Relaxed structures: InGaS3

In InGaS3, one In atom in 6 was replaced by Zn, Sn or Pb. All runs used one cell of 30 atoms, in which the atoms and the lattice relaxed.

Zn substituting for In in InGaS3 (R3c), 1 in 6, spin-polarized, relaxed in PBE (GPAW):
30
Lattice="-6.4078 0 0 -3.2039 -5.5493 0 0 0 17.2422" pbc="T T T"
In -3.204 -1.85 0.351
S -5.342 -5.289 1.384
S -8.317 -3.828 1.384
S -5.565 -1.982 1.384
Ga 0 0 2.455
In -6.408 -3.7 3.259
S -4.048 -3.828 4.28
S -1.069 -1.591 4.28
S -4.495 -0.13 4.28
Ga -3.204 -1.85 5.377
In 0 0 6.165
S -2.135 -3.441 7.174
S -5.117 -1.98 7.174
S -2.36 -0.128 7.174
Ga -6.408 -3.7 8.294
In -3.204 -1.85 9.068
S -7.479 -5.292 10.063
S -4.493 -3.831 10.063
S -7.251 -1.975 10.063
Ga 0 0 11.219
In -6.408 -3.7 11.972
S -2.36 -3.864 12.969
S -5.37 -1.573 12.969
S -1.881 -0.112 12.969
Ga -3.204 -1.85 14.061
Zn 0 0 14.81
S -4.224 -3.522 15.751
S -1.246 -1.897 15.751
S -4.142 -0.13 15.751
Ga -6.408 -3.7 16.744

Sn substituting for In in InGaS3 (R3c), 1 in 6, spin-polarized, relaxed in PBE (GPAW):
30
Lattice="-6.4572 0 0 -3.2286 -5.5921 0 0 0 17.426" pbc="T T T"
In -3.229 -1.864 0.484
S -5.375 -5.329 1.435
S -8.385 -3.864 1.435
S -5.611 -1.99 1.435
Ga 0 0 2.57
In -6.457 -3.728 3.337
S -4.083 -3.852 4.34
S -1.08 -1.61 4.34
S -4.523 -0.13 4.34
Ga -3.229 -1.864 5.443
In 0 0 6.219
S -2.157 -3.473 7.246
S -5.158 -1.987 7.246
S -2.371 -0.132 7.246
Ga -6.457 -3.728 8.306
In -3.229 -1.864 9.122
S -7.526 -5.33 10.142
S -4.535 -3.853 10.142
S -7.31 -2.001 10.142
Ga 0 0 11.175
In -6.457 -3.728 12.021
S -2.385 -3.825 13.032
S -5.349 -1.614 13.032
S -1.952 -0.152 13.032
Ga -3.229 -1.864 14.237
Sn 0 0 14.841
S -4.288 -3.482 15.978
S -1.297 -1.972 15.978
S -4.101 -0.137 15.978
Ga -6.457 -3.728 17.116

Pb substituting for In in InGaS3 (R3c), 1 in 6, spin-polarized, relaxed in PBE (GPAW):
30
Lattice="-6.4826 0 0 -3.2413 -5.6141 0 0 0 17.3902" pbc="T T T"
In -3.241 -1.871 0.451
S -5.387 -5.358 1.467
S -8.43 -3.884 1.467
S -5.631 -1.986 1.467
Ga 0 0 2.585
In -6.483 -3.743 3.344
S -4.101 -3.874 4.352
S -1.077 -1.615 4.352
S -4.546 -0.125 4.352
Ga -3.241 -1.871 5.437
In 0 0 6.236
S -2.166 -3.48 7.226
S -5.172 -1.999 7.226
S -2.386 -0.135 7.226
Ga -6.483 -3.743 8.294
In -3.241 -1.871 9.116
S -7.572 -5.353 10.094
S -4.543 -3.881 10.094
S -7.332 -1.994 10.094
Ga 0 0 11.206
In -6.483 -3.743 11.951
S -2.373 -3.868 12.965
S -5.405 -1.625 12.965
S -1.946 -0.121 12.965
Ga -3.241 -1.871 13.968
Pb 0 0 15.064
S -4.428 -3.306 15.928
S -1.405 -2.181 15.928
S -3.891 -0.126 15.928
Ga -6.483 -3.743 17.099
